Relaxed structures: CdZnSeTe

Films of CdZnSeTe with (11-20) faces were cut to different thicknesses. Each has the bulk's composition, and bare surfaces. Indices refer to the conventional cell of the ordered crystal (R3m). The in-plane lattice was held at the bulk's, and all atoms relaxed.

CdZnSeTe (R3m), relaxed in r2SCAN (VASP):
{"group": "R3m", "cell": {"a": 4.332, "c": 21.183}, "sites": [["Cd", "3a", 0, 0, 0.2539], ["Se", "3a", 0, 0, 0.6301], ["Te", "3a", 0, 0, 0.1203], ["Zn", "3a", 0, 0, 0.7457]]}

CdZnSeTe (R3m), relaxed in PBE (CP2K):
{"group": "R3m", "cell": {"a": 4.398, "c": 21.506}, "sites": [["Cd", "3a", 0, 0, 0.746], ["Se", "3a", 0, 0, 0.37], ["Te", "3a", 0, 0, 0.8795], ["Zn", "3a", 0, 0, 0.2544]]}

The (11-20) surface of CdZnSeTe (R3m), 4.3 Å film, relaxed in r2SCAN (VASP):
8
Lattice="7.4929 0.0003 0 -2.5047 7.0727 0 0 0 15.1509" pbc="T T F"
Te 3.657 2.841 6.258
Se -1.549 6.258 6.301
Cd 1.382 1.578 7.245
Zn 3.987 5.237 7.229
Zn 5.239 1.7 7.922
Cd 0.129 5.114 7.906
Se -0.297 2.722 8.85
Te 2.405 6.378 8.892

The (11-20) surface of CdZnSeTe (R3m), 4.3 Å film, relaxed in PBE (CP2K):
8
Lattice="7.605 -0.0007 0 -2.5432 7.1813 0 0 0 15.1509" pbc="T T F"
Te 3.696 2.907 6.231
Se -1.561 6.328 6.282
Cd 1.404 1.58 7.231
Zn 4.047 5.341 7.256
Zn 5.319 1.75 7.895
Cd 0.132 5.171 7.92
Se -0.289 2.738 8.869
Te 2.425 6.498 8.92

The (11-20) surface of CdZnSeTe (R3m), 6.5 Å film, relaxed in r2SCAN (VASP):
12
Lattice="7.4929 0.0003 0 -2.5047 7.0727 0 0 0 17.3019" pbc="T T F"
Te 3.84 2.707 6.315
Se -1.389 6.15 6.336
Cd 1.374 1.597 6.909
Zn 4.02 5.196 6.968
Zn 4.872 1.974 8.651
Se -0.251 2.718 8.651
Cd -0.29 5.401 8.651
Te 2.407 6.349 8.651
Zn 4.02 5.196 10.334
Cd 1.374 1.597 10.393
Te 3.84 2.707 10.987
Se -1.389 6.15 10.966

The (11-20) surface of CdZnSeTe (R3m), 6.5 Å film, relaxed in PBEsol (VASP):
12
Lattice="7.4354 -0.0004 0 -2.4862 7.0203 0 0 0 17.3019" pbc="T T F"
Te 3.819 2.68 6.322
Se -1.37 6.101 6.339
Cd 1.374 1.581 6.938
Zn 3.984 5.159 6.984
Zn 4.826 1.96 8.651
Se -0.251 2.704 8.651
Cd -0.304 5.368 8.651
Te 2.371 6.308 8.651
Zn 3.984 5.159 10.317
Cd 1.374 1.581 10.364
Te 3.819 2.68 10.98
Se -1.37 6.101 10.963

The (11-20) surface of CdZnSeTe (R3m), 8.6 Å film, relaxed in r2SCAN (VASP):
16
Lattice="7.4929 0.0003 0 -2.5047 7.0727 0 0 0 19.4528" pbc="T T F"
Te 3.844 2.704 6.268
Se -1.408 6.175 6.268
Cd 1.435 1.567 7.046
Zn 4.057 5.172 7.015
Cd -0.202 5.34 8.45
Zn 4.967 1.887 8.496
Se -0.204 2.685 8.746
Te 2.465 6.298 8.716
Te 3.718 2.761 10.737
Se -1.457 6.222 10.706
Cd 1.051 1.804 11.003
Zn 3.714 5.423 10.957
Zn 5.31 1.636 12.438
Cd 0.182 5.103 12.407
Se -0.155 2.639 13.185
Te 2.592 6.24 13.184

The (11-20) surface of CdZnSeTe (R3m), 8.6 Å film, relaxed in PBE (CP2K):
16
Lattice="7.605 -0.0007 0 -2.5432 7.1813 0 0 0 19.4528" pbc="T T F"
Te 3.892 2.736 6.185
Se -1.438 6.269 6.232
Cd 1.433 1.604 6.985
Zn 4.103 5.228 6.992
Zn 5.065 1.899 8.419
Cd -0.193 5.444 8.434
Se -0.204 2.745 8.722
Te 2.515 6.39 8.735
Te 3.787 2.799 10.718
Se -1.475 6.335 10.731
Cd 1.078 1.853 11.019
Zn 3.793 5.49 11.034
Zn 5.375 1.637 12.461
Cd 0.162 5.194 12.468
Se -0.167 2.678 13.221
Te 2.62 6.327 13.267
